Relaxed structures: Sr2HfBiO6

In Sr2HfBiO6, every Bi atom was replaced by As or Sb. Each began in the structure of Sr2HfBiO6, and the atoms and the lattice relaxed within its symmetry.

Sr2HfAsO6 (P21/c), unstable to distortion according to a learned potential, relaxed in PBEsol (VASP):
{"group": "P2_1/c", "cell": {"a": 5.666, "b": 5.657, "c": 9.787, "beta": 125.3}, "sites": [["As", "2a", 0, 0, 0], ["Hf", "2d", 0.5, 0, 0.5], ["O", "4e", 0.1897, 0.2286, 0.4687], ["O", "4e", 0.2395, 0.7211, 0.4686], ["O", "4e", 0.3058, 0.0087, 0.246], ["Sr", "4e", 0.245, 0.0201, 0.7494]]}

Sr2HfSbO6 (P21/c), unstable to distortion according to a learned potential, relaxed in PBEsol (VASP):
{"group": "P2_1/c", "cell": {"a": 5.773, "b": 5.836, "c": 10.014, "beta": 125.16}, "sites": [["Hf", "2d", 0.5, 0, 0.5], ["O", "4e", 0.175, 0.5218, 0.754], ["O", "4e", 0.2569, 0.2086, 0.5411], ["O", "4e", 0.3352, 0.7159, 0.5425], ["Sb", "2a", 0, 0, 0], ["Sr", "4e", 0.258, 0.5359, 0.2498]]}
